Relaxed structures: Mo4S3Te5

One point defect at a time was put into Mo4S3Te5: O interstitial; H interstitial. The perfect cell has 36 atoms. Its lattice was held, and the atoms relaxed.

Mo4S3Te5 (P3m1), relaxed in rev-vdW-DF2 (VASP):
{"group": "P3m1", "cell": {"a": 3.393, "c": 26.699}, "sites": [["Mo", "1b", "1/3", "2/3", 0.1235], ["Mo", "1b", "1/3", "2/3", 0.6119], ["Mo", "1c", "2/3", "1/3", 0.3677], ["Mo", "1c", "2/3", "1/3", 0.8804], ["S", "1b", "1/3", "2/3", 0.3129], ["S", "1c", "2/3", "1/3", 0.0687], ["S", "1c", "2/3", "1/3", 0.5572], ["Te", "1b", "1/3", "2/3", 0.4388], ["Te", "1b", "1/3", "2/3", 0.8105], ["Te", "1b", "1/3", "2/3", 0.9507], ["Te", "1c", "2/3", "1/3", 0.1946], ["Te", "1c", "2/3", "1/3", 0.6831]]}

A neutral O interstitial in Mo4S3Te5 (P3m1), 36-atom cell, relaxed in rev-vdW-DF2 (VASP):
{"group": "P31m", "cell": {"a": 5.878, "c": 26.699}, "sites": [["Mo", "1a", 0, 0, 0.6389], ["Mo", "1a", 0, 0, 0.873], ["Mo", "2b", "1/3", "2/3", 0.6394], ["Mo", "2b", "1/3", "2/3", 0.8732], ["Mo", "3c", 0, 0.3105, 0.4023], ["Mo", "3c", 0, 0.6136, 0.1099], ["O", "1a", 0, 0, 0.3624], ["S", "1a", 0, 0, 0.4629], ["S", "2b", "1/3", "2/3", 0.4543], ["S", "3c", 0, 0.3327, 0.6935], ["S", "3c", 0, 0.6679, 0.9277], ["Te", "1a", 0, 0, 0.0486], ["Te", "1a", 0, 0, 0.164], ["Te", "1a", 0, 0, 0.2667], ["Te", "2b", "1/3", "2/3", 0.0354], ["Te", "2b", "1/3", "2/3", 0.1852], ["Te", "2b", "1/3", "2/3", 0.3308], ["Te", "3c", 0, 0.335, 0.5682], ["Te", "3c", 0, 0.6663, 0.8026]]}

A neutral H interstitial in Mo4S3Te5 (P3m1), 36-atom cell, relaxed in rev-vdW-DF2 (VASP):
{"group": "P31m", "cell": {"a": 5.878, "c": 26.699}, "sites": [["H", "1a", 0, 0, 0.1181], ["Mo", "3c", 0, 0.3314, 0.1185], ["Mo", "3c", 0, 0.3333, 0.6328], ["Mo", "3c", 0, 0.6666, 0.3893], ["Mo", "3c", 0, 0.6666, 0.8761], ["S", "3c", 0, 0.3332, 0.9308], ["S", "3c", 0, 0.3333, 0.444], ["S", "3c", 0, 0.6667, 0.6876], ["Te", "3c", 0, 0.3331, 0.318], ["Te", "3c", 0, 0.3333, 0.8048], ["Te", "3c", 0, 0.6619, 0.0466], ["Te", "3c", 0, 0.6621, 0.1904], ["Te", "3c", 0, 0.6667, 0.5616]]}
